Crystal record: InAl3S6 (Cm)

InAl3S6 was built from InGa3O6 (Cm; itself made from Ga2O3 by substitution) by replacing Ga by Al, then replacing O by S.

VASP relaxed the cell in r2SCAN, with PBE PAW potentials (Al, S, In_d), a 520 eV cutoff, Gaussian smearing of 0.02 eV. That geometry also served for the hybrid HSE06@PBE (GPAW). A copy was also relaxed with PBEsol (VASP).

Computing times, on virtual CPUs of a shared server
Method | k-points | One run
r2SCAN (VASP) | 7×4×7 | not given
PBEsol (VASP) | 7×4×7 | not given
mBJ (VASP) | 7×4×7 | not given
HSE06@PBE (GPAW) | 4×2×4 | 7.8 min on 4 CPUs
One run is the wall time to compute the 10-atom cell from scratch, at fixed geometry with those k-points, plus any analysis of its bands, orbitals and charges, which differs between methods.

The formation energy's elemental references include the S8 molecule.

data_InAl3S6
_symmetry_space_group_name_H-M 'Cm'
_symmetry_Int_Tables_number 8
_cell_length_a 15.834
_cell_length_b 3.683
_cell_length_c 7.089
_cell_angle_alpha 90
_cell_angle_beta 102.46
_cell_angle_gamma 90
loop_
_atom_site_label
_atom_site_fract_x
_atom_site_fract_y
_atom_site_fract_z
S1 0.4985 0 0.2524
S2 0.5112 0 0.7515
S3 0.1673 0 0.5544
S4 0.8243 0 0.4165
S5 0.8231 0 0.916
S6 0.1687 0 0.1079
Al1 0.6559 0 0.313
Al2 0.0925 0 0.8001
Al3 0.9153 0 0.204
In1 0.3433 0 0.6843

In has 6 S at 2.53 to 2.74 Å.

At 0 K, the machine-learned potential MACE-MPA-0 finds no imaginary vibration in a supercell of 20 atoms.

Band gap (eV): r2SCAN gives 1.82, HSE06@PBE gives 2.37, PBEsol gives 1.38
Formation energy (eV/atom): r2SCAN gives −1.103, PBEsol gives −0.926
Volume per atom (Å³): r2SCAN gives 20.18, PBEsol gives 19.89
Harmonic-mean electron mass (m_e): r2SCAN gives 0.556, PBEsol gives 0.552

In r2SCAN the gap is nearly direct; the valence edge is mainly S p; the conduction edge is mainly In s and S p.